Relaxed structures: GeSe2

Films of GeSe2 with (100) faces were cut to different thicknesses. Each has the bulk's composition, and bare surfaces. The in-plane lattice was held at the bulk's, and all atoms relaxed.

The (100) surface of GeSe2 (Fdd2), 6.9 Å film, relaxed in PBE (GPAW):
21
Lattice="12.8143 -0.0038 0 -2.8735 8.09 0 0 0 19.805" pbc="T T F"
Se 9.558 3.258 6.821
Se -0.201 6.007 7.542
Ge -1.275 3.97 7.721
Se 3.525 6.515 8.067
Se 6.878 7.543 8.483
Se 1.934 2.961 8.569
Ge 9.691 1.845 8.978
Ge 1.73 5.251 8.993
Se -0.511 2.465 9.342
Se 7.362 2.185 9.654
Ge 6.404 0.006 9.903
Se 4.287 1.093 10.152
Se 10.219 6.276 10.463
Ge 6.723 7.024 10.812
Ge -0.179 7.45 10.827
Se 8.009 5.119 11.236
Se 1.283 5.556 11.322
Se 4.533 6.873 11.738
Ge 9.863 7.926 12.084
Se 10.618 0.739 12.263
Se 1.906 0.54 12.984

The (100) surface of GeSe2 (Fdd2), 9.8 Å film, relaxed in PBE (GPAW):
30
Lattice="12.8143 -0.0038 0 -2.8735 8.09 0 0 0 22.7412" pbc="T T F"
Se 9.492 2.93 7.128
Ge -1.153 3.664 7.08
Se -0.347 5.858 7.224
Se 0.389 2.017 7.742
Se 2.416 3.226 7.73
Se 3.599 6.563 8.129
Ge 1.629 5.315 8.606
Se 6.884 7.515 9.028
Se 7.124 2.214 9.245
Ge 9.626 1.932 9.583
Ge 6.25 0.116 9.903
Se 3.899 0.651 9.999
Se -2.227 7.29 10.77
Se 0.946 4.876 10.858
Ge 6.497 7.052 11.306
Ge 0.09 7.054 11.435
Se 7.354 4.874 11.883
Se 4.18 7.288 11.971
Se 10.306 0.649 12.742
Ge 12.657 0.114 12.838
Ge 3.219 1.934 13.158
Se 0.717 2.216 13.497
Se 0.477 7.517 13.713
Ge 8.036 5.313 14.135
Se 10.006 6.561 14.613
Se 6.796 2.015 14.999
Se 8.823 3.224 15.012
Se 6.06 5.856 15.517
Se 3.085 2.932 15.614
Ge 5.254 3.662 15.661

The (100) surface of GeSe2 (Fdd2), 12.7 Å film, relaxed in PBE (GPAW):
39
Lattice="12.8143 -0.0038 0 -2.8735 8.09 0 0 0 25.6774" pbc="T T F"
Se 9.756 2.894 7.031
Ge -0.9 3.639 7.058
Se -0.161 5.85 7.223
Se 0.692 2.039 7.725
Se 2.688 3.303 7.677
Se 3.708 6.76 8.035
Ge 1.864 5.374 8.552
Se 7.109 7.538 8.991
Se 7.345 2.273 9.185
Ge 9.849 1.95 9.524
Ge 6.446 0.21 9.917
Se 4.132 0.832 10.228
Se 1.32 4.97 10.836
Se -1.981 6.909 10.898
Ge 6.726 7.116 11.277
Ge 0.354 7.087 11.467
Se 7.602 4.948 11.874
Se 4.424 7.362 11.95
Se 10.595 0.759 12.626
Ge -2.852 8.03 12.839
Se 1.241 1.992 13.052
Se 4.737 2.918 13.727
Se 0.921 7.13 13.804
Ge 8.069 5.272 14.21
Ge 3.106 1.275 14.4
Se 8.655 3.02 14.842
Se 9.993 6.607 14.779
Se 6.21 6.126 15.449
Ge 4.806 4.183 15.76
Ge 1.068 3.387 16.153
Se 2.808 5.216 16.492
Se 2.543 1.361 16.686
Ge 7.978 2.99 17.125
Se 5.673 2.903 17.642
Se 8.646 0.864 18
Se 10.991 1.142 17.952
Se 9.249 4.637 18.454
Ge 11.217 3.387 18.62
Se 0.545 4.178 18.647
